Relaxed structures: PbGeSi14

In PbGeSi14, one Si atom in 28 (site 5 of 5) was replaced by Al, Ga or In. All runs used one cell of 32 atoms, in which the atoms and the lattice relaxed.

Al substituting for Si (site 5 of 5) in PbGeSi14 (P-42m), 1 in 28, spin-polarized, relaxed in PBE (GPAW):
{"group": "I-4m2", "cell": {"a": 7.857, "c": 22.663}, "sites": [["Al", "2d", 0, 0.5, 0.75], ["Ge", "2a", 0, 0, 0], ["Ge", "2b", 0, 0, 0.5], ["Pb", "4e", 0, 0, 0.2505], ["Si", "2c", 0, 0.5, 0.25], ["Si", "4f", 0, 0.5, 0.503], ["Si", "8i", 0, 0.2482, 0.9373], ["Si", "8i", 0, 0.255, 0.4403], ["Si", "8i", 0, 0.2649, 0.6773], ["Si", "8i", 0, 0.2684, 0.1825], ["Si", "16j", 0.2465, 0.253, 0.3789]]}

Ga substituting for Si (site 5 of 5) in PbGeSi14 (P-42m), 1 in 28, spin-polarized, relaxed in PBE (GPAW):
{"group": "I-4m2", "cell": {"a": 7.859, "c": 22.625}, "sites": [["Ga", "2d", 0, 0.5, 0.75], ["Ge", "2a", 0, 0, 0], ["Ge", "2b", 0, 0, 0.5], ["Pb", "4e", 0, 0, 0.2503], ["Si", "2c", 0, 0.5, 0.25], ["Si", "4f", 0, 0.5, 0.5026], ["Si", "8i", 0, 0.2485, 0.9374], ["Si", "8i", 0, 0.2544, 0.4401], ["Si", "8i", 0, 0.2649, 0.678], ["Si", "8i", 0, 0.2684, 0.1825], ["Si", "16j", 0.2469, 0.2525, 0.3787]]}

In substituting for Si (site 5 of 5) in PbGeSi14 (P-42m), 1 in 28, spin-polarized, relaxed in PBE (GPAW):
{"group": "I-4m2", "cell": {"a": 7.879, "c": 22.767}, "sites": [["Ge", "2a", 0, 0, 0], ["Ge", "2b", 0, 0, 0.5], ["In", "2d", 0, 0.5, 0.75], ["Pb", "4e", 0, 0, 0.25], ["Si", "2c", 0, 0.5, 0.25], ["Si", "4f", 0, 0.5, 0.5046], ["Si", "8i", 0, 0.2473, 0.9369], ["Si", "8i", 0, 0.2542, 0.6745], ["Si", "8i", 0, 0.2574, 0.4417], ["Si", "8i", 0, 0.2694, 0.1825], ["Si", "16j", 0.2444, 0.2552, 0.3798]]}
